Relaxed structures: Li2TaNbO6

In Li2TaNbO6, every Ta atom was replaced by V, Sb or Bi. Each began in the structure of Li2TaNbO6, and the atoms and the lattice relaxed within its symmetry.

Li2BiNbO6 (R-3), held on the lattice of Li2TaNbO6, relaxed in PBE (Quantum ESPRESSO):
{"group": "R-3", "cell": {"a": 5.208, "c": 13.85}, "sites": [["Bi", "3a", 0, 0, 0], ["Li", "6c", 0, 0, 0.2218], ["Nb", "3b", 0, 0, 0.5], ["O", "18f", 0.0059, 0.6446, 0.2449]]}
